Relaxed structures: CdHg2Te3

In CdHg2Te3, every Cd atom was replaced by Mg or Pb. Each began in the structure of CdHg2Te3, and the atoms and the lattice relaxed within its symmetry.

CdHg2Te3 (P-3m1), unstable to distortion according to a learned potential, relaxed in r2SCAN+rVV10 (our DFT code):
{"group": "P-3m1", "cell": {"a": 4.276, "c": 10.478}, "sites": [["Cd", "1b", 0, 0, 0.5], ["Hg", "2d", "1/3", "2/3", 0.8349], ["Te", "1a", 0, 0, 0], ["Te", "2d", "1/3", "2/3", 0.3362]]}

CdHg2Te3 (P-3m1), unstable to distortion according to a learned potential, relaxed in mBEEF (VASP):
{"group": "P-3m1", "cell": {"a": 4.275, "c": 10.468}, "sites": [["Cd", "1b", 0, 0, 0.5], ["Hg", "2d", "1/3", "2/3", 0.8356], ["Te", "1a", 0, 0, 0], ["Te", "2d", "1/3", "2/3", 0.3345]]}

CdHg2Te3 (P-3m1), unstable to distortion according to a learned potential, relaxed in BLYP (SIESTA):
{"group": "P-3m1", "cell": {"a": 4.419, "c": 10.79}, "sites": [["Cd", "1b", 0, 0, 0.5], ["Hg", "2d", "1/3", "2/3", 0.8337], ["Te", "1a", 0, 0, 0], ["Te", "2d", "1/3", "2/3", 0.3361]]}

MgHg2Te3 (P-3m1), unstable to distortion according to a learned potential, relaxed in r2SCAN+rVV10 (our DFT code):
{"group": "P-3m1", "cell": {"a": 4.259, "c": 10.454}, "sites": [["Hg", "2d", "1/3", "2/3", 0.834], ["Mg", "1b", 0, 0, 0.5], ["Te", "1a", 0, 0, 0], ["Te", "2d", "1/3", "2/3", 0.3414]]}

MgHg2Te3 (P-3m1), unstable to distortion according to a learned potential, relaxed in mBEEF (VASP):
{"group": "P-3m1", "cell": {"a": 4.268, "c": 10.368}, "sites": [["Hg", "2d", "1/3", "2/3", 0.8353], ["Mg", "1b", 0, 0, 0.5], ["Te", "1a", 0, 0, 0], ["Te", "2d", "1/3", "2/3", 0.3424]]}

MgHg2Te3 (P-3m1), unstable to distortion according to a learned potential, relaxed in BLYP (SIESTA):
{"group": "P-3m1", "cell": {"a": 4.4, "c": 10.751}, "sites": [["Hg", "2d", "1/3", "2/3", 0.8325], ["Mg", "1b", 0, 0, 0.5], ["Te", "1a", 0, 0, 0], ["Te", "2d", "1/3", "2/3", 0.3415]]}

PbHg2Te3 (P-3m1), unstable to distortion according to a learned potential, relaxed in PBEsol (our DFT code):
{"group": "P-3m1", "cell": {"a": 4.353, "c": 10.586}, "sites": [["Hg", "2d", "1/3", "2/3", 0.8429], ["Pb", "1b", 0, 0, 0.5], ["Te", "1a", 0, 0, 0], ["Te", "2d", "1/3", "2/3", 0.3183]]}

PbHg2Te3 (P-3m1), unstable to distortion according to a learned potential, relaxed in r2SCAN+rVV10 (our DFT code):
{"group": "P-3m1", "cell": {"a": 4.381, "c": 10.672}, "sites": [["Hg", "2d", "1/3", "2/3", 0.8432], ["Pb", "1b", 0, 0, 0.5], ["Te", "1a", 0, 0, 0], ["Te", "2d", "1/3", "2/3", 0.3195]]}

PbHg2Te3 (P-3m1), unstable to distortion according to a learned potential, relaxed in mBEEF (VASP):
{"group": "P-3m1", "cell": {"a": 4.376, "c": 10.646}, "sites": [["Hg", "2d", "1/3", "2/3", 0.8434], ["Pb", "1b", 0, 0, 0.5], ["Te", "1a", 0, 0, 0], ["Te", "2d", "1/3", "2/3", 0.3198]]}

PbHg2Te3 (P-3m1), unstable to distortion according to a learned potential, relaxed in BLYP (SIESTA):
{"group": "P-3m1", "cell": {"a": 4.519, "c": 11.115}, "sites": [["Hg", "2d", "1/3", "2/3", 0.8416], ["Pb", "1b", 0, 0, 0.5], ["Te", "1a", 0, 0, 0], ["Te", "2d", "1/3", "2/3", 0.3178]]}

MgHg2Te3 (P-3m1), held on the lattice of CdHg2Te3, relaxed in r2SCAN (our DFT code):
{"group": "P-3m1", "cell": {"a": 4.308, "c": 10.553}, "sites": [["Hg", "2d", "1/3", "2/3", 0.834], ["Mg", "1b", 0, 0, 0.5], ["Te", "1a", 0, 0, 0], ["Te", "2d", "1/3", "2/3", 0.342]]}

MgHg2Te3 (P-3m1), held on the lattice of CdHg2Te3, relaxed in PBEsol (our DFT code):
{"group": "P-3m1", "cell": {"a": 4.244, "c": 10.41}, "sites": [["Hg", "2d", "1/3", "2/3", 0.8341], ["Mg", "1b", 0, 0, 0.5], ["Te", "1a", 0, 0, 0], ["Te", "2d", "1/3", "2/3", 0.3398]]}

MgHg2Te3 (P-3m1), held on the lattice of CdHg2Te3, relaxed in r2SCAN+rVV10 (our DFT code):
{"group": "P-3m1", "cell": {"a": 4.276, "c": 10.478}, "sites": [["Hg", "2d", "1/3", "2/3", 0.8342], ["Mg", "1b", 0, 0, 0.5], ["Te", "1a", 0, 0, 0], ["Te", "2d", "1/3", "2/3", 0.3413]]}

MgHg2Te3 (P-3m1), held on the lattice of CdHg2Te3, relaxed in mBEEF (VASP):
{"group": "P-3m1", "cell": {"a": 4.275, "c": 10.469}, "sites": [["Hg", "2d", "1/3", "2/3", 0.8353], ["Mg", "1b", 0, 0, 0.5], ["Te", "1a", 0, 0, 0], ["Te", "2d", "1/3", "2/3", 0.3423]]}

MgHg2Te3 (P-3m1), held on the lattice of CdHg2Te3, relaxed in BLYP (SIESTA):
{"group": "P-3m1", "cell": {"a": 4.418, "c": 10.795}, "sites": [["Hg", "2d", "1/3", "2/3", 0.8328], ["Mg", "1b", 0, 0, 0.5], ["Te", "1a", 0, 0, 0], ["Te", "2d", "1/3", "2/3", 0.3414]]}
